LiCaBi (F-43m)

This crystal was modelled from LiMgBi (F-43m) by replacing Mg by Ca.

VASP relaxed the cell in LDA, with PBE PAW potentials (Li_sv, Ca_sv, Bi_d), a 520 eV cutoff, Gaussian smearing of 0.1 eV. That geometry also served for G0W0@PBE (ABINIT). A copy was also relaxed with the machine-learned potential MACE-MPA-0 and r2SCAN (GPAW).

Computing times, on virtual CPUs of a shared server
Method | k-points | One run
LDA (VASP) | 10×10×10 | not given
r2SCAN (GPAW) | 10×10×10 | 2 min on 2 CPUs
HSE06@PBE (GPAW) | 5×5×5 | 92 s on 2 CPUs
G0W0@PBE (ABINIT) | 5×5×5 | not given
MACE-MPA-0 | n/a | under 1 s on 1 CPU
One run is the wall time to compute the 3-atom cell from scratch, at fixed geometry with those k-points, plus any analysis of its bands, orbitals and charges, which differs between methods.

The G0W0@PBE k-mesh misses a band edge, which was reached by a step of 0.12 eV along the LDA bands. Spin-orbit coupling is left out of the properties listed below, though the crystal holds Bi. In LDA, the valence edge lies off the points of symmetry and was only roughly located, which at times puts the hole mass 10% or more off.

Band gap (eV): LDA gives 1.44, G0W0@PBE gives 2.22, r2SCAN gives 1.77
Formation energy (eV/atom): LDA gives −0.771, MACE-MPA-0 gives −0.692
Volume per atom (Å³): LDA gives 29.25, MACE-MPA-0 gives 30.97, r2SCAN gives 31.57
Bulk modulus (GPa): LDA gives 32, MACE-MPA-0 gives 30
Harmonic-mean electron mass (m_e): LDA gives 0.490
Harmonic-mean hole mass (m_e): LDA gives 1.19
Shear modulus (GPa): LDA gives 14, MACE-MPA-0 gives 14

In LDA the gap is indirect; the valence edge is mainly Bi p. RevPBE in the program GPAW disagrees on the harmonic-mean electron mass, giving 0.144 m_e. Local-orbital PBEsol in the program SIESTA disagrees on the harmonic-mean electron mass, giving 0.147 m_e.

At 0 K, LDA finds no imaginary vibration at the zone centre.

The crystal is cubic (F-43m). Its primitive cell in fractional coordinates:
a, b, c = 4.988, 4.988, 4.988 Å; α, β, γ = 60°, 60°, 60°
Li 0 0 0
Ca 0.5 0.5 0.5
Bi 0.75 0.75 0.75